Crystal record: Rb2H4ZnCdO2I6 (P1)

Rb2H4ZnCdO2I6 was built from RbH2CdOI3 (Cc) by replacing 50% of the Cd by Zn in an ordered pattern.

How was it computed?
Structure relaxed by PBEsol in the program VASP. Also run on that structure: the hybrid HSE06@PBE (GPAW). Relaxed separately: the machine-learned potential MACE-MPA-0.

Computing times, on virtual CPUs of a shared server
Method | k-points | One run
PBEsol (VASP) | 3×3×3 | not given
r2SCAN (VASP) | 3×3×3 | not given
HSE06@PBE (GPAW) | 2×2×2 | 3 min on 6 CPUs
MACE-MPA-0 | n/a | under 1 s on 1 CPU
One run is the wall time to compute the 16-atom cell from scratch, at fixed geometry with those k-points, plus any analysis of its bands, orbitals and charges, which differs between methods.

Spin-orbit coupling is left out of the properties listed below, though the crystal holds I. The formation energy's elemental references include the I2 molecule.

What does the calculation predict?
Property | Method and value
Band gap (eV) | PBEsol gives 2.67, HSE06@PBE gives 3.74
Formation energy (eV/atom) | PBEsol gives −1.116, MACE-MPA-0 gives −1.153
Volume per atom (Å³) | PBEsol gives 29.11, MACE-MPA-0 gives 33.24
Bulk modulus (GPa) | MACE-MPA-0 gives 6

In PBEsol the gap is direct; the valence edge is mainly I p; the conduction edge is mainly Cd s, I p and I s.

What is known of its stability?
At 0 K, MACE-MPA-0 finds no imaginary vibration at the zone centre.

Where are the atoms?
The crystal is triclinic (P1). Its primitive cell in POSCAR format:
Rb2H4ZnCdO2I6
1.0
-0.0428 -5.094 -5.3929
-0.0175 5.1301 -5.4281
8.4198 0.0197 -0.0113
H O Rb Zn Cd I
4 2 2 1 1 6
Direct
0.5252 0.8301 0.2874
0.8415 0.5301 0.7941
0.3686 0.7017 0.2771
0.7135 0.3746 0.7724
0.4811 0.7211 0.3365
0.729 0.4844 0.8355
0.7368 0.4692 0.1761
0.4734 0.7416 0.6748
0.9714 0.0318 0.5243
0.024 0.9666 0.0236
0.6489 0.1763 0.5273
0.1807 0.6243 0.0228
0.1605 0.1566 0.7643
0.1545 0.1611 0.2848
0.9878 0.6873 0.5246
0.6529 0.9928 0.0292